Crystal record: CaLaSe2 (I41/amd)

The starting structure is a calculated one from the Alexandria database (agm003615903).

How was it computed?
r2SCAN: meta-GGA DFT (our DFT code), gave the structure
HSE06: hybrid DFT (our DFT code), at the r2SCAN geometry
PBEsol: plane-wave DFT (our DFT code), relaxed for itself
PET-OMAD-S: machine-learned potential, relaxed for itself

Computing times, on virtual CPUs of a shared AMD EPYC server
Method | k-points | One run
r2SCAN (our DFT code) | 8×8×8 | 1.8 min on 1 CPU
PBEsol (our DFT code) | 8×8×8 | 69 s on 1 CPU
v2-sregTM (VASP) | 8×8×8 | not given
r2SCAN+SOC (our DFT code) | 8×8×8 | 2 min on 2 CPUs
HSE06 (our DFT code) | 8×8×8 | 4.3 min on 16 CPUs
HISS (our DFT code) | 8×8×8 | 3.6 min on 16 CPUs
PET-OMAD-S | n/a | under 1 s on 1 CPU
One run is the wall time to compute the 8-atom cell from scratch, at fixed geometry with those k-points, plus any analysis of its bands, orbitals and charges, which differs between methods.

HSE06 tends to make a metal's bands too wide and its moments too large, so a GGA is often nearer to measurement. The density of states is a broadened average over interpolated bands, and can be 20% or more from the value at the Fermi level itself.

Where are the atoms?
{"space_group": "I41/amd (No. 141, origin choice 1)", "abc_angstrom": [6.032, 6.032, 12.034], "angles": [90, 90, 90], "sites": [["Ca", "4b", 0, 0, 0.5], ["Se", "8e", 0, 0, 0.2558], ["La", "4a", 0, 0, 0]]}

What is known of its stability?
At 0 K, PBEsol finds no imaginary vibration at the zone centre.

What does the calculation predict?
Property | r2SCAN | HSE06 | PBEsol | PET-OMAD-S
Formation energy (eV/atom) | −2.240 | n/a | −1.995 | −1.929
Volume per atom (Å³) | 27.36 | n/a | 26.30 | 26.34
Bulk modulus (GPa) | n/a | n/a | 65 | 57
Density of states at E_F (states/eV per atom) | 0.40 | 0.33 | 0.40 | n/a
Shear modulus (GPa) | n/a | n/a | 36 | 26
Debye temperature from elasticity (K) | n/a | n/a | 290 | 249
Highest phonon at Γ (cm⁻¹) | n/a | n/a | 206 | 190

It has no band gap in r2SCAN, and the states at the Fermi level are mainly La d. It has none in HSE06 or HISS either. r2SCAN in the program GPAW has no result, as it didn't converge within the allowed steps. PBEsol in the program GPAW has no result, as it didn't converge within the allowed steps.